Crystal record: GaAlTe2 (I4/mcm)

This crystal was built from GaAlSe2 (I4/mcm) by replacing Se by Te.

The geometry is from r2SCAN (VASP, 450 eV cutoff) under symmetry constraints. Single-point runs followed with the hybrid HSE06 (VASP). Values from PBEsol (Quantum ESPRESSO) and the machine-learned potential MACE-MPA-0 follow a separate relaxation.

Computing times, on virtual CPUs of a shared Intel Xeon server
Method | k-points | One run
r2SCAN (VASP) | 7×7×7 | not given
r2SCAN (GPAW) | 7×7×7 | 3.9 min on 4 CPUs
PBEsol (Quantum ESPRESSO) | 7×7×7 | not given
LMBJ (VASP) | 7×7×7 | not given
LAK (VASP) | 7×7×7 | not given
HSE06 (VASP) | 4×4×4 | not given
MN12-SX (VASP) | 4×4×4 | not given
MACE-MPA-0 | n/a | under 1 s on 1 CPU
One run is the wall time to compute the 8-atom cell from scratch, at fixed geometry with those k-points, plus any analysis of its bands, orbitals and charges, which differs between methods.

A machine-learned potential finds that this structure, once disturbed, distorts and gains at least 7 meV per atom. Spin-orbit coupling is left out of the properties listed below, though the crystal holds Te.

{"space_group": "I4/mcm (No. 140)", "abc_angstrom": [8.306, 8.306, 6.718], "angles": [90, 90, 90], "sites": [["Al", "4b", 0, 0.5, 0.25], ["Ga", "4a", 0, 0, 0.25], ["Te", "8h", 0.3267, 0.1733, 0]]}

Al has 4 Te at 2.64 Å.

At 0 K, MACE-MPA-0 finds it unstable, with imaginary vibration at the zone centre (down to 42i cm⁻¹).

Property | Method and value
Band gap (eV) | r2SCAN gives 0.58, HSE06 gives 0.78
Formation energy (eV/atom) | r2SCAN gives −0.340, PBEsol gives −0.278, MACE-MPA-0 gives −0.359
Volume per atom (Å³) | r2SCAN gives 28.96, PBEsol gives 26.52, MACE-MPA-0 gives 29.00
Harmonic-mean electron mass (m_e) | r2SCAN gives 0.469
Harmonic-mean hole mass (m_e) | r2SCAN gives 0.38

In r2SCAN the valence edge is mainly Te p and Ga s; the conduction edge is mainly Ga p. The hybrid MN12-SX in the program VASP disagrees on the band gap, giving 1.38 eV. LDA in the program GPAW disagrees on the band gap, giving 0.03 eV.